Relaxed structures: Au4Ag2Cd3

Biaxial strain was applied to Au4Ag2Cd3 in the (010) plane. Positive strain is tensile. Indices refer to the conventional cell of the ordered crystal (C2/m). The atoms and the rest of the lattice relaxed, so that the only stress is the imposed one.

Au4Ag2Cd3 (C2/m), relaxed in r2SCAN (our DFT code):
{"group": "C2/m", "cell": {"a": 9.583, "b": 3.021, "c": 11.9, "beta": 102.76}, "sites": [["Ag", "4i", 0.1136, 0.5, 0.2215], ["Au", "4i", 0.1237, 0, 0.4374], ["Au", "4i", 0.1929, 0.5, 0.8921], ["Cd", "2a", 0, 0, 0], ["Cd", "4i", 0.1271, 0.5, 0.6535]]}

Au4Ag2Cd3 (C2/m), relaxed in PBEsol (our DFT code):
{"group": "C2/m", "cell": {"a": 9.511, "b": 2.942, "c": 11.87, "beta": 102.69}, "sites": [["Ag", "4i", 0.1091, 0.5, 0.2216], ["Au", "4i", 0.1227, 0, 0.4383], ["Au", "4i", 0.1957, 0.5, 0.8923], ["Cd", "2a", 0, 0, 0], ["Cd", "4i", 0.1304, 0.5, 0.6551]]}

Au4Ag2Cd3 (C2/m), relaxed in r2SCAN+D3(BJ) (our DFT code):
{"group": "C2/m", "cell": {"a": 9.528, "b": 2.979, "c": 11.86, "beta": 102.75}, "sites": [["Ag", "4i", 0.1113, 0.5, 0.2213], ["Au", "4i", 0.1229, 0, 0.4376], ["Au", "4i", 0.1937, 0.5, 0.892], ["Cd", "2a", 0, 0, 0], ["Cd", "4i", 0.1289, 0.5, 0.6541]]}

Au4Ag2Cd3 (C2/m), relaxed in HSE12s (our DFT code):
{"group": "C2/m", "cell": {"a": 9.669, "b": 2.959, "c": 12.15, "beta": 102.35}, "sites": [["Ag", "4i", 0.1084, 0.5, 0.2221], ["Au", "4i", 0.1226, 0, 0.4394], ["Au", "4i", 0.1961, 0.5, 0.8923], ["Cd", "2a", 0, 0, 0], ["Cd", "4i", 0.1307, 0.5, 0.6555]]}

Au4Ag2Cd3 (C2/m), relaxed in optB88-vdW (CP2K):
{"group": "C2/m", "cell": {"a": 9.714, "b": 3.046, "c": 12.058, "beta": 102.79}, "sites": [["Ag", "4i", 0.1132, 0.5, 0.2215], ["Au", "4i", 0.1251, 0, 0.4376], ["Au", "4i", 0.1936, 0.5, 0.8924], ["Cd", "2a", 0, 0, 0], ["Cd", "4i", 0.126, 0.5, 0.6539]]}

Au4Ag2Cd3 (C2/m), -0.8% biaxial strain in the (010) plane, relaxed in r2SCAN (our DFT code):
{"group": "C2/m", "cell": {"a": 9.506, "b": 3.056, "c": 11.807, "beta": 102.76}, "sites": [["Ag", "4i", 0.1144, 0.5, 0.2217], ["Au", "4i", 0.1237, 0, 0.4378], ["Au", "4i", 0.1929, 0.5, 0.8926], ["Cd", "2a", 0, 0, 0], ["Cd", "4i", 0.1265, 0.5, 0.6534]]}

Au4Ag2Cd3 (C2/m), -0.8% biaxial strain in the (010) plane, relaxed in PBEsol (our DFT code):
{"group": "C2/m", "cell": {"a": 9.435, "b": 2.977, "c": 11.774, "beta": 102.68}, "sites": [["Ag", "4i", 0.1105, 0.5, 0.2216], ["Au", "4i", 0.1229, 0, 0.4384], ["Au", "4i", 0.1953, 0.5, 0.8928], ["Cd", "2a", 0, 0, 0], ["Cd", "4i", 0.1294, 0.5, 0.6547]]}

Au4Ag2Cd3 (C2/m), -0.8% biaxial strain in the (010) plane, relaxed in r2SCAN+D3(BJ) (our DFT code):
{"group": "C2/m", "cell": {"a": 9.451, "b": 3.013, "c": 11.766, "beta": 102.75}, "sites": [["Ag", "4i", 0.1124, 0.5, 0.2215], ["Au", "4i", 0.123, 0, 0.4379], ["Au", "4i", 0.1936, 0.5, 0.8925], ["Cd", "2a", 0, 0, 0], ["Cd", "4i", 0.1282, 0.5, 0.654]]}

Au4Ag2Cd3 (C2/m), -0.8% biaxial strain in the (010) plane, relaxed in HSE06 (our DFT code):
{"group": "C2/m", "cell": {"a": 9.577, "b": 2.977, "c": 12.043, "beta": 102.29}, "sites": [["Ag", "4i", 0.1091, 0.5, 0.222], ["Au", "4i", 0.1225, 0, 0.4393], ["Au", "4i", 0.196, 0.5, 0.8925], ["Cd", "2a", 0, 0, 0], ["Cd", "4i", 0.1304, 0.5, 0.6556]]}

Au4Ag2Cd3 (C2/m), -0.8% biaxial strain in the (010) plane, relaxed in HSE12s (our DFT code):
{"group": "C2/m", "cell": {"a": 9.592, "b": 2.982, "c": 12.053, "beta": 102.33}, "sites": [["Ag", "4i", 0.1093, 0.5, 0.2221], ["Au", "4i", 0.1227, 0, 0.4395], ["Au", "4i", 0.1959, 0.5, 0.8926], ["Cd", "2a", 0, 0, 0], ["Cd", "4i", 0.1301, 0.5, 0.6553]]}

Au4Ag2Cd3 (C2/m), -1.6% biaxial strain in the (010) plane, relaxed in r2SCAN (our DFT code):
{"group": "C2/m", "cell": {"a": 9.43, "b": 3.095, "c": 11.712, "beta": 102.76}, "sites": [["Ag", "4i", 0.1153, 0.5, 0.2219], ["Au", "4i", 0.1238, 0, 0.4381], ["Au", "4i", 0.1929, 0.5, 0.8931], ["Cd", "2a", 0, 0, 0], ["Cd", "4i", 0.1258, 0.5, 0.6531]]}

Au4Ag2Cd3 (C2/m), -1.6% biaxial strain in the (010) plane, relaxed in PBEsol (our DFT code):
{"group": "C2/m", "cell": {"a": 9.359, "b": 3.012, "c": 11.679, "beta": 102.68}, "sites": [["Ag", "4i", 0.1119, 0.5, 0.2217], ["Au", "4i", 0.1232, 0, 0.4386], ["Au", "4i", 0.195, 0.5, 0.8932], ["Cd", "2a", 0, 0, 0], ["Cd", "4i", 0.1283, 0.5, 0.6544]]}

Au4Ag2Cd3 (C2/m), -1.6% biaxial strain in the (010) plane, relaxed in r2SCAN+D3(BJ) (our DFT code):
{"group": "C2/m", "cell": {"a": 9.375, "b": 3.051, "c": 11.671, "beta": 102.75}, "sites": [["Ag", "4i", 0.1137, 0.5, 0.2217], ["Au", "4i", 0.1232, 0, 0.4382], ["Au", "4i", 0.1934, 0.5, 0.8929], ["Cd", "2a", 0, 0, 0], ["Cd", "4i", 0.1271, 0.5, 0.6537]]}

Au4Ag2Cd3 (C2/m), -1.6% biaxial strain in the (010) plane, relaxed in HSE06 (our DFT code) (doubtful: the k-mesh, or the interpolation on it, may be too coarse):
{"group": "C2/m", "cell": {"a": 9.499, "b": 3.0, "c": 11.945, "beta": 102.29}, "sites": [["Ag", "4i", 0.1099, 0.5, 0.2221], ["Au", "4i", 0.1227, 0, 0.4394], ["Au", "4i", 0.1958, 0.5, 0.8928], ["Cd", "2a", 0, 0, 0], ["Cd", "4i", 0.1298, 0.5, 0.6554]]}

Au4Ag2Cd3 (C2/m), -1.6% biaxial strain in the (010) plane, relaxed in HSE12s (our DFT code) (doubtful: the k-mesh, or the interpolation on it, may be too coarse):
{"group": "C2/m", "cell": {"a": 9.515, "b": 3.006, "c": 11.956, "beta": 102.33}, "sites": [["Ag", "4i", 0.1101, 0.5, 0.2222], ["Au", "4i", 0.1229, 0, 0.4396], ["Au", "4i", 0.1957, 0.5, 0.8929], ["Cd", "2a", 0, 0, 0], ["Cd", "4i", 0.1295, 0.5, 0.6552]]}

Au4Ag2Cd3 (C2/m), -2.4% biaxial strain in the (010) plane, relaxed in r2SCAN (our DFT code):
{"group": "C2/m", "cell": {"a": 9.353, "b": 3.154, "c": 11.616, "beta": 102.76}, "sites": [["Ag", "4i", 0.1172, 0.5, 0.2222], ["Au", "4i", 0.1242, 0, 0.4384], ["Au", "4i", 0.1925, 0.5, 0.8937], ["Cd", "2a", 0, 0, 0], ["Cd", "4i", 0.124, 0.5, 0.6525]]}

Au4Ag2Cd3 (C2/m), -2.4% biaxial strain in the (010) plane, relaxed in PBEsol (our DFT code):
{"group": "C2/m", "cell": {"a": 9.283, "b": 3.051, "c": 11.584, "beta": 102.68}, "sites": [["Ag", "4i", 0.1135, 0.5, 0.2219], ["Au", "4i", 0.1235, 0, 0.4389], ["Au", "4i", 0.1944, 0.5, 0.8936], ["Cd", "2a", 0, 0, 0], ["Cd", "4i", 0.1271, 0.5, 0.6541]]}

Au4Ag2Cd3 (C2/m), -2.4% biaxial strain in the (010) plane, relaxed in r2SCAN+D3(BJ) (our DFT code):
{"group": "C2/m", "cell": {"a": 9.298, "b": 3.094, "c": 11.576, "beta": 102.75}, "sites": [["Ag", "4i", 0.1152, 0.5, 0.222], ["Au", "4i", 0.1235, 0, 0.4385], ["Au", "4i", 0.193, 0.5, 0.8934], ["Cd", "2a", 0, 0, 0], ["Cd", "4i", 0.1259, 0.5, 0.6532]]}

Au4Ag2Cd3 (C2/m), -2.4% biaxial strain in the (010) plane, relaxed in HSE06 (our DFT code) (doubtful: the k-mesh, or the interpolation on it, may be too coarse):
{"group": "C2/m", "cell": {"a": 9.422, "b": 3.075, "c": 11.848, "beta": 102.29}, "sites": [["Ag", "4i", 0.113, 0.5, 0.2227], ["Au", "4i", 0.1238, 0, 0.4398], ["Au", "4i", 0.1949, 0.5, 0.8932], ["Cd", "2a", 0, 0, 0], ["Cd", "4i", 0.1269, 0.5, 0.6539]]}

Au4Ag2Cd3 (C2/m), -2.4% biaxial strain in the (010) plane, relaxed in HSE12s (our DFT code) (doubtful: the k-mesh, or the interpolation on it, may be too coarse):
{"group": "C2/m", "cell": {"a": 9.437, "b": 3.083, "c": 11.858, "beta": 102.33}, "sites": [["Ag", "4i", 0.1133, 0.5, 0.2229], ["Au", "4i", 0.124, 0, 0.44], ["Au", "4i", 0.1948, 0.5, 0.8933], ["Cd", "2a", 0, 0, 0], ["Cd", "4i", 0.1266, 0.5, 0.6536]]}

Au4Ag2Cd3 (C2/m), -2.4% biaxial strain in the (010) plane, relaxed in optB88-vdW (CP2K):
{"group": "C2/m", "cell": {"a": 9.482, "b": 3.182, "c": 11.769, "beta": 102.79}, "sites": [["Ag", "4i", 0.1171, 0.5, 0.2222], ["Au", "4i", 0.1252, 0, 0.4386], ["Au", "4i", 0.193, 0.5, 0.894], ["Cd", "2a", 0, 0, 0], ["Cd", "4i", 0.1232, 0.5, 0.6529]]}

Au4Ag2Cd3 (C2/m), -2.4% biaxial strain in the (010) plane, other dimensions held, relaxed in r2SCAN (our DFT code):
{"group": "C2/m", "cell": {"a": 9.353, "b": 3.02, "c": 11.616, "beta": 102.76}, "sites": [["Ag", "4i", 0.1126, 0.5, 0.2215], ["Au", "4i", 0.1229, 0, 0.4381], ["Au", "4i", 0.1936, 0.5, 0.8928], ["Cd", "2a", 0, 0, 0], ["Cd", "4i", 0.1279, 0.5, 0.6539]]}

Au4Ag2Cd3 (C2/m), -2.4% biaxial strain in the (010) plane, other dimensions held, relaxed in PBEsol (our DFT code):
{"group": "C2/m", "cell": {"a": 9.283, "b": 2.942, "c": 11.584, "beta": 102.68}, "sites": [["Ag", "4i", 0.1091, 0.5, 0.2214], ["Au", "4i", 0.1222, 0, 0.4386], ["Au", "4i", 0.1956, 0.5, 0.8928], ["Cd", "2a", 0, 0, 0], ["Cd", "4i", 0.1305, 0.5, 0.6551]]}

Au4Ag2Cd3 (C2/m), -2.4% biaxial strain in the (010) plane, other dimensions held, relaxed in r2SCAN+D3(BJ) (our DFT code):
{"group": "C2/m", "cell": {"a": 9.298, "b": 2.979, "c": 11.576, "beta": 102.75}, "sites": [["Ag", "4i", 0.1109, 0.5, 0.2213], ["Au", "4i", 0.1224, 0, 0.4381], ["Au", "4i", 0.1942, 0.5, 0.8926], ["Cd", "2a", 0, 0, 0], ["Cd", "4i", 0.1293, 0.5, 0.6544]]}

Au4Ag2Cd3 (C2/m), -2.4% biaxial strain in the (010) plane, other dimensions held, relaxed in HSE06 (our DFT code):
{"group": "C2/m", "cell": {"a": 9.422, "b": 2.953, "c": 11.848, "beta": 102.29}, "sites": [["Ag", "4i", 0.1077, 0.5, 0.2219], ["Au", "4i", 0.122, 0, 0.4395], ["Au", "4i", 0.1965, 0.5, 0.8927], ["Cd", "2a", 0, 0, 0], ["Cd", "4i", 0.1314, 0.5, 0.6559]]}

Au4Ag2Cd3 (C2/m), -2.4% biaxial strain in the (010) plane, other dimensions held, relaxed in HSE12s (our DFT code):
{"group": "C2/m", "cell": {"a": 9.437, "b": 2.959, "c": 11.858, "beta": 102.33}, "sites": [["Ag", "4i", 0.1079, 0.5, 0.222], ["Au", "4i", 0.1222, 0, 0.4397], ["Au", "4i", 0.1965, 0.5, 0.8928], ["Cd", "2a", 0, 0, 0], ["Cd", "4i", 0.1311, 0.5, 0.6557]]}
